Crystal record: RhNiIr (P3m1)

This crystal was built from CoNiCu (P3m1) by replacing Co by Rh, then replacing Cu by Ir.

The geometry is from r2SCAN (our DFT code, 500 eV cutoff) under symmetry constraints. Values from the hybrid HSE06 (our DFT code) and PBEsol (our DFT code) follow a separate relaxation.

Computing times, on virtual CPUs of a shared AMD EPYC server
Method | k-points | One run
r2SCAN (our DFT code) | 18×18×7 | 2.2 min on 1 CPU
PBEsol (our DFT code) | 18×18×7 | 1.7 min on 1 CPU
r2SCAN+rVV10 (our DFT code) | 18×18×7 | 89 s on 1 CPU
HSE06 (our DFT code) | 15×15×6 | 2.8 min on 8 CPUs
RPA@PBEsol (VASP) | n/a | not given
PBEsol+DMFT (w2dynamics) | 26×26×10 | not given
One run is the wall time to compute the 3-atom cell from scratch, at fixed geometry with those k-points, plus any analysis of its bands, orbitals and charges, which differs between methods. The RPA's time for a cell covers about twenty starts of its program, on the primitive cell and several k-meshes, which count as one run. DMFT's k-points and times are for primitive cells, which can have fewer atoms, and one run covers its bands and all the iterations of its loop.

r2SCAN tends to overstate a metal's moments. HSE06 tends to make a metal's bands too wide and its moments too large, so a GGA is often nearer to measurement. The density of states is a broadened average over interpolated bands, and can be 20% or more from the value at the Fermi level itself. The spins were started parallel, and another order may lie lower.

{"space_group": "P3m1 (No. 156)", "abc_angstrom": [2.665, 2.665, 6.358], "angles": [90, 90, 120], "sites": [["Rh", "1a", 0, 0, 0.0018], ["Ni", "1b", 0.3333, 0.6667, 0.3276], ["Ir", "1c", 0.6667, 0.3333, 0.6511]]}

At 0 K, r2SCAN finds no imaginary vibration at the zone centre. In r2SCAN it is unstable against its elements. The RPA's numerical error is about 5 meV per atom in a crystal with a clear gap and 15 in one without (40 in a magnetic metal), or at times three times that, so it doesn't resolve smaller differences. Its formation energies count from magnetic elements whose own energies can be 0.1 to 0.2 eV per atom off. In RPA@PBEsol (VASP), at the r2SCAN geometry and so with some strain energy, this crystal's formation energy from the elements is 0.007 eV/atom.

Property | Method and value
Formation energy (eV/atom) | r2SCAN gives 0.037, HSE06 gives −0.097, PBEsol gives 0.035
Spin moment per atom (μB) | r2SCAN gives 0.27, HSE06 gives 0.31, PBEsol gives 0.06
Volume per atom (Å³) | r2SCAN gives 13.03, HSE06 gives 13.27, PBEsol gives 12.81
Bulk modulus (GPa) | HSE06 gives 256, PBEsol gives 299
Density of states at E_F (states/eV per atom) | r2SCAN gives 1.17, HSE06 gives 0.47, PBEsol gives 1.45
Shear modulus (GPa) | HSE06 gives 144, PBEsol gives 162

It has no band gap in r2SCAN, and the states at the Fermi level are mainly Ni d, Rh d and Ir d. It has none in HSE06 either. Dynamical mean-field theory (PBEsol+DMFT in w2dynamics; U = 8.5 eV and J = 0.93 eV on Ni d; U = 4.5 eV and J = 0.67 eV on Rh d) describes the paramagnet at 600 K. Such results depend on U and J. The paramagnet is a Fermi liquid. It has a mass enhancement of 1.4 and no large unscreened d moment.